Relaxed structures: CdHgSe2

Biaxial strain was applied to CdHgSe2 in the (001) plane. Positive strain is tensile. Indices refer to the conventional cell of the ordered crystal (Cm). On the hexagonal axes of the simpler crystal in which Hg and Cd aren't told apart, (001) is of the type {10-11}. The atoms and the rest of the lattice relaxed, so that the only stress is the imposed one.

CdHgSe2 (Cm), relaxed in N12 (VASP):
{"group": "Cm", "cell": {"a": 16.075, "b": 4.349, "c": 7.52, "beta": 117.81}, "sites": [["Cd", "2a", 0, 0.5, 0.8317], ["Cd", "2a", 0.2507, 0.5, 0.4175], ["Hg", "2a", 0.0009, 0, 0.3343], ["Hg", "2a", 0.2501, 0, 0.9176], ["Se", "2a", 0.1866, 0.5, 0.023], ["Se", "2a", 0.1894, 0, 0.5205], ["Se", "2a", 0.4376, 0.5, 0.6062], ["Se", "2a", 0.4383, 0, 0.1028]]}

CdHgSe2 (Cm), relaxed in PBEsol+D3 (SIESTA) (doubtful: this method may have relaxed the cell to another structure than the given one):
{"group": "Cm", "cell": {"a": 15.475, "b": 4.316, "c": 7.384, "beta": 118.24}, "sites": [["Cd", "2a", 0.004, 0.5, 0.161], ["Cd", "2a", 0.2609, 0.5, 0.0814], ["Hg", "2a", 0.2337, 0, 0.5739], ["Hg", "2a", 0.4918, 0.5, 0.6715], ["Se", "2a", 0.1866, 0, 0.866], ["Se", "2a", 0.1954, 0.5, 0.3515], ["Se", "2a", 0.4301, 0, 0.7664], ["Se", "2a", 0.4511, 0.5, 0.2819]]}

CdHgSe2 (Cm), -1.5% biaxial strain in the (001) plane, relaxed in r2SCAN (our DFT code):
{"group": "Cm", "cell": {"a": 15.852, "b": 4.295, "c": 7.604, "beta": 116.82}, "sites": [["Cd", "2a", 0.2509, 0.5, 0.417], ["Cd", "2a", 0.4999, 0, 0.8295], ["Hg", "2a", 0.0006, 0, 0.3313], ["Hg", "2a", 0.2495, 0, 0.9159], ["Se", "2a", 0.1869, 0.5, 0.0287], ["Se", "2a", 0.1893, 0, 0.5265], ["Se", "2a", 0.4382, 0.5, 0.604], ["Se", "2a", 0.4382, 0, 0.1008]]}

CdHgSe2 (Cm), -1.5% biaxial strain in the (001) plane, relaxed in PBEsol (our DFT code):
{"group": "Cm", "cell": {"a": 15.724, "b": 4.259, "c": 7.543, "beta": 116.84}, "sites": [["Cd", "2a", 0.251, 0.5, 0.4169], ["Cd", "2a", 0.4998, 0, 0.8299], ["Hg", "2a", 0.0008, 0, 0.3313], ["Hg", "2a", 0.2494, 0, 0.9157], ["Se", "2a", 0.1869, 0.5, 0.0285], ["Se", "2a", 0.1893, 0, 0.5265], ["Se", "2a", 0.4381, 0, 0.1009], ["Se", "2a", 0.4383, 0.5, 0.6039]]}

CdHgSe2 (Cm), -0.75% biaxial strain in the (001) plane, relaxed in r2SCAN (our DFT code):
{"group": "Cm", "cell": {"a": 15.973, "b": 4.328, "c": 7.567, "beta": 117.29}, "sites": [["Cd", "2a", 0.2508, 0.5, 0.4172], ["Cd", "2a", 0.4999, 0, 0.8304], ["Hg", "2a", 0.0008, 0, 0.3327], ["Hg", "2a", 0.2498, 0, 0.9169], ["Se", "2a", 0.1869, 0.5, 0.0256], ["Se", "2a", 0.1893, 0, 0.5237], ["Se", "2a", 0.4379, 0.5, 0.605], ["Se", "2a", 0.4382, 0, 0.1021]]}

CdHgSe2 (Cm), -0.75% biaxial strain in the (001) plane, relaxed in PBEsol (our DFT code):
{"group": "Cm", "cell": {"a": 15.844, "b": 4.291, "c": 7.506, "beta": 117.31}, "sites": [["Cd", "2a", 0.251, 0.5, 0.4173], ["Cd", "2a", 0.4998, 0, 0.8309], ["Hg", "2a", 0.0009, 0, 0.3326], ["Hg", "2a", 0.2496, 0, 0.9165], ["Se", "2a", 0.1869, 0.5, 0.0255], ["Se", "2a", 0.1893, 0, 0.5237], ["Se", "2a", 0.438, 0, 0.1022], ["Se", "2a", 0.4382, 0.5, 0.605]]}

CdHgSe2 (Cm), +0.75% biaxial strain in the (001) plane, relaxed in r2SCAN (our DFT code):
{"group": "Cm", "cell": {"a": 16.041, "b": 4.393, "c": 7.494, "beta": 117.1}, "sites": [["Cd", "2a", 0, 0.5, 0.1671], ["Cd", "2a", 0.2508, 0.5, 0.084], ["Hg", "2a", 0.0009, 0, 0.666], ["Hg", "2a", 0.2501, 0, 0.5824], ["Se", "2a", 0.1868, 0.5, 0.3545], ["Se", "2a", 0.1891, 0, 0.8608], ["Se", "2a", 0.4376, 0.5, 0.2675], ["Se", "2a", 0.4382, 0, 0.7713]]}

CdHgSe2 (Cm), +0.75% biaxial strain in the (001) plane, relaxed in PBEsol (our DFT code):
{"group": "Cm", "cell": {"a": 15.907, "b": 4.356, "c": 7.431, "beta": 117.08}, "sites": [["Cd", "2a", 0, 0.5, 0.8334], ["Cd", "2a", 0.2489, 0, 0.916], ["Hg", "2a", 0.2501, 0.5, 0.4181], ["Hg", "2a", 0.499, 0.5, 0.3331], ["Se", "2a", 0.0621, 0.5, 0.2291], ["Se", "2a", 0.0621, 0, 0.7317], ["Se", "2a", 0.311, 0.5, 0.1394], ["Se", "2a", 0.3132, 0, 0.6457]]}

CdHgSe2 (Cm), +1.5% biaxial strain in the (001) plane, relaxed in r2SCAN (our DFT code):
{"group": "Cm", "cell": {"a": 15.96, "b": 4.426, "c": 7.456, "beta": 116.21}, "sites": [["Cd", "2a", 0.0002, 0.5, 0.1658], ["Cd", "2a", 0.2508, 0.5, 0.0839], ["Hg", "2a", 0.0009, 0, 0.6644], ["Hg", "2a", 0.2503, 0, 0.5825], ["Se", "2a", 0.1867, 0.5, 0.3578], ["Se", "2a", 0.1888, 0, 0.8639], ["Se", "2a", 0.4376, 0.5, 0.2657], ["Se", "2a", 0.4382, 0, 0.7697]]}

CdHgSe2 (Cm), +1.5% biaxial strain in the (001) plane, relaxed in PBEsol (our DFT code):
{"group": "Cm", "cell": {"a": 15.826, "b": 4.388, "c": 7.395, "beta": 116.2}, "sites": [["Cd", "2a", 0.0002, 0.5, 0.1654], ["Cd", "2a", 0.2512, 0.5, 0.0839], ["Hg", "2a", 0.001, 0, 0.6653], ["Hg", "2a", 0.2499, 0, 0.5819], ["Se", "2a", 0.1868, 0.5, 0.3575], ["Se", "2a", 0.1888, 0, 0.8637], ["Se", "2a", 0.4379, 0.5, 0.2665], ["Se", "2a", 0.4379, 0, 0.7693]]}

CdHgSe2 (Cm), +1.5% biaxial strain in the (001) plane, relaxed in N12 (VASP):
{"group": "Cm", "cell": {"a": 15.952, "b": 4.414, "c": 7.452, "beta": 116.26}, "sites": [["Cd", "2a", 0.0005, 0.5, 0.1652], ["Cd", "2a", 0.2509, 0.5, 0.0848], ["Hg", "2a", 0.0007, 0, 0.6632], ["Hg", "2a", 0.2502, 0, 0.584], ["Se", "2a", 0.1867, 0.5, 0.3571], ["Se", "2a", 0.1889, 0, 0.8648], ["Se", "2a", 0.4375, 0.5, 0.2646], ["Se", "2a", 0.4383, 0, 0.77]]}

CdHgSe2 (Cm), +1.5% biaxial strain in the (001) plane, relaxed in PBEsol+D3 (SIESTA) (doubtful: this method may have relaxed the cell to another structure than the given one):
{"group": "Cm", "cell": {"a": 15.194, "b": 4.38, "c": 7.219, "beta": 115.77}, "sites": [["Cd", "2a", 0.0142, 0.5, 0.161], ["Cd", "2a", 0.2638, 0.5, 0.0736], ["Hg", "2a", 0.2302, 0, 0.5832], ["Hg", "2a", 0.4826, 0.5, 0.6546], ["Se", "2a", 0.1789, 0, 0.8802], ["Se", "2a", 0.2029, 0.5, 0.3676], ["Se", "2a", 0.4276, 0, 0.7643], ["Se", "2a", 0.4533, 0.5, 0.269]]}

CdHgSe2 (Cm), +1.5% biaxial strain in the (001) plane, other dimensions held, relaxed in r2SCAN (our DFT code):
{"group": "Cm", "cell": {"a": 16.199, "b": 4.426, "c": 7.555, "beta": 117.22}, "sites": [["Cd", "2a", 0.0002, 0.5, 0.1673], ["Cd", "2a", 0.251, 0.5, 0.084], ["Hg", "2a", 0.0007, 0, 0.6663], ["Hg", "2a", 0.25, 0, 0.5827], ["Se", "2a", 0.1869, 0.5, 0.354], ["Se", "2a", 0.189, 0, 0.8604], ["Se", "2a", 0.4377, 0.5, 0.2676], ["Se", "2a", 0.4381, 0, 0.7713]]}

CdHgSe2 (Cm), +1.5% biaxial strain in the (001) plane, other dimensions held, relaxed in PBEsol (our DFT code):
{"group": "Cm", "cell": {"a": 16.066, "b": 4.388, "c": 7.493, "beta": 117.21}, "sites": [["Cd", "2a", 0.0002, 0.5, 0.1669], ["Cd", "2a", 0.2511, 0.5, 0.0841], ["Hg", "2a", 0.0008, 0, 0.6668], ["Hg", "2a", 0.2499, 0, 0.5824], ["Se", "2a", 0.187, 0.5, 0.3541], ["Se", "2a", 0.1889, 0, 0.8601], ["Se", "2a", 0.4379, 0.5, 0.2682], ["Se", "2a", 0.4379, 0, 0.7709]]}
